Relaxed structures: La2FeAlO6

Biaxial strain was applied to La2FeAlO6 in the (0001) plane. Positive strain is tensile. Indices refer to the conventional cell of the ordered crystal (R-3). On the cubic axes of the simpler crystal in which Al and Fe aren't told apart, (0001) is of the type {111}. The atoms and the rest of the lattice relaxed, so that the only stress is the imposed one.

La2FeAlO6 (R-3), -3% biaxial strain in the (0001) plane, spin-polarized, relaxed in PBEsol (VASP):
{"group": "R-3", "cell": {"a": 5.202, "c": 13.3}, "sites": [["Al", "3a", 0, 0, 0], ["Fe", "3b", 0, 0, 0.5], ["La", "6c", 0, 0, 0.2494], ["O", "18f", 0.0012, 0.4793, 0.7489]]}

La2FeAlO6 (R-3), -1.5% biaxial strain in the (0001) plane, spin-polarized, relaxed in PBEsol (VASP):
{"group": "R-3", "cell": {"a": 5.283, "c": 13.144}, "sites": [["Al", "3a", 0, 0, 0], ["Fe", "3b", 0, 0, 0.5], ["La", "6c", 0, 0, 0.2498], ["O", "18f", 0.0019, 0.5329, 0.7492]]}

La2FeAlO6 (R-3), +1.5% biaxial strain in the (0001) plane, spin-polarized, relaxed in PBEsol (VASP):
{"group": "R-3", "cell": {"a": 5.444, "c": 13.013}, "sites": [["Al", "3a", 0, 0, 0], ["Fe", "3b", 0, 0, 0.5], ["La", "6c", 0, 0, 0.2507], ["O", "18f", 0.006, 0.5521, 0.749]]}

La2FeAlO6 (R-3), +3% biaxial strain in the (0001) plane, spin-polarized, relaxed in PBEsol (VASP):
{"group": "R-3", "cell": {"a": 5.524, "c": 12.723}, "sites": [["Al", "3a", 0, 0, 0], ["Fe", "3b", 0, 0, 0.5], ["La", "6c", 0, 0, 0.2517], ["O", "18f", 0.0034, 0.5535, 0.7499]]}

La2FeAlO6 (R-3), +3% biaxial strain in the (0001) plane, other dimensions held, spin-polarized, relaxed in PBEsol (VASP):
{"group": "R-3", "cell": {"a": 5.524, "c": 12.997}, "sites": [["Al", "3a", 0, 0, 0], ["Fe", "3b", 0, 0, 0.5], ["La", "6c", 0, 0, 0.2512], ["O", "18f", 0.0056, 0.5554, 0.7493]]}
